Crystal record: TaSi2C3 (Imm2)

TaSi2C3 was modelled from GeSi2C3 (Imm2; itself made from Si by substitution) by replacing Ge by Sn, then replacing Sn by Ta.

How was it computed?
rev-vdW-DF2: plane-wave DFT (VASP), gave the structure

Computing times, on virtual CPUs of a shared server
Method | k-points | One run
rev-vdW-DF2 (VASP) | 12×12×12 | 3.1 min on 1 CPU
r2SCAN+rVV10 (VASP) | 12×12×12 | 4.3 min on 2 CPUs
One run is the wall time to compute the 6-atom cell from scratch, at fixed geometry with those k-points, plus any analysis of its bands, orbitals and charges, which differs between methods.

The density of states is a broadened average over interpolated bands, and can be 20% or more from the value at the Fermi level itself. The formation energy's elemental references include diamond-cubic C.

Where are the atoms?
The crystal is orthorhombic (Imm2). Its primitive cell in extended XYZ format, in Å:
6
Lattice="0 -2.786 0 -3.0882 0 0 1.5441 -1.393 -8.0693" pbc="T T T"
C 0 -2.786 -2.242
C 0 -1.393 -7.131
C 0 -1.393 -1.392
Si -1.544 -2.786 -3.454
Si -1.544 -1.393 -0.219
Ta -1.544 -1.393 -5.735

What is known of its stability?
In rev-vdW-DF2 it is unstable against its elements.

What does the calculation predict?
Method | Formation energy (eV/atom) | Volume per atom (Å³) | Density of states at E_F (states/eV per atom)
rev-vdW-DF2 | 0.282 | 11.57 | 0.22

It has no band gap in rev-vdW-DF2, and the states at the Fermi level are mainly Ta d and C p.